Magnetic moments of Cs2NaFe3F12 (C2/m)

The starting structure is that of Cs2LiCr3F12 (R-3m), with Cr replaced by Fe, and Li replaced by Na.

Method
VASP relaxed the atoms and the lattice in PBE+U, with PBE PAW potentials (F, Na_pv, Fe_pv, Cs_sv), a 520 eV cutoff, Gaussian smearing of 0.05 eV, U = 5.3 eV on Fe d and 4×4×4 k-points along the computed cell's own vectors. r2SCAN was run once at that geometry, with no U, from the same starting spins. The spins are collinear and spin–orbit coupling is left out, so no moment has an orbital part. An atom's moment is the part within a sphere round it, so the atoms' moments needn't add up to the cell's. In a test, such moments on V to Ni lay typically 0.2 to 0.4 μB from measured ordered moments. In a test, a search of spin orders like the one below ended with antiparallel spins for three in four known antiferromagnets, and with parallel ones for seven in eight ferromagnets.

Computing times, on virtual CPUs of a shared server
Method | k-points | Work | Runs | Total CPU time
PBE+U (VASP) | 4×4×4 | 1 cell of 18 atoms, relaxed | 5 | 3 h
r2SCAN (VASP) | 4×4×4 | 1 cell of 18 atoms, fixed geometry | 1 | 2.1 h
A total includes any relaxation, mostly from another method's geometry, and further runs for band edges, spin states, other properties or references, whose cells and meshes can differ.

The relaxed crystal lies within 0.1 Å of the higher symmetry R-3m. In a test of crystals so near a higher symmetry, about one in twenty had stopped over 1 meV per atom short of its minimum. The PBE+U formation energy is against the pure elements, each relaxed by the same method but with no U on Fe. It includes the fitted corrections of Wang et al. (2021) that the Materials Project uses: −0.462 eV for each F and −2.256 eV for each Fe. In a test on known compounds, such values lay typically 0.05 eV per atom from measured enthalpies, and over 0.18 in one case of ten. It doesn't show whether the crystal is stable against other compounds.

Structure
The crystal is monoclinic, C2/m (No. 12), with a = 13.134 Å, b = 7.587 Å, c = 7.608 Å, β = 125.1°. These and the sites are of the conventional cell, and the computed one has 18 atoms.

Element | Site | Position | Spin moment in PBE+U (μB) | Spin moment in r2SCAN (μB)
F | 8j | 0.1120, 0.1892, 0.5251 | 0.00 | 0.00
F | 8j | 0.1420, 0.2281, 0.1963 | 0.11 | 0.14
F | 4i | 0.0871, 0, 0.8037 | −0.10 | −0.13
F | 4i | 0.3038, 0, 0.5266 | 0.12 | 0.15
Na | 2a | 0, 0, 0 | 0.00 | 0.00
Fe | 4f | 1/4, 1/4, 1/2 | 4.42 | 4.28
Fe | 2c | 0, 0, 1/2 | −4.40 | −4.25
Cs | 4i | 0.3742, 0, 0.1232 | 0.00 | 0.00

Results
Property | Method and value
Net spin moment of the 18-atom cell | PBE+U gives 5.00 μB, r2SCAN gives 5.00 μB
Formation energy | PBE+U gives −2.862 eV/atom
Volume | PBE+U gives 17.23 Å³ per atom

In PBE+U the state given has antiparallel spins that don't cancel, and a gap at the computed k-points. Its spins started with sizes of 5 μB on Fe. The crystal was first relaxed from a start with parallel spins, and one other pattern of signs was then tried at that geometry. That lay 42 meV per atom of Fe below the first state, so it was relaxed in its turn and is the one given. The first had parallel spins, with a net moment of 15.00 μB for this cell. An order that wasn't tried may lie lower. The relaxation kept the symmetry of the atoms and their starting spins. Any distortions of under 0.02 Å were then averaged out. The crystal started in the space group R-3m and ended in C2/m. That change may belong to this one state at 0 K, and need not be seen in a sample.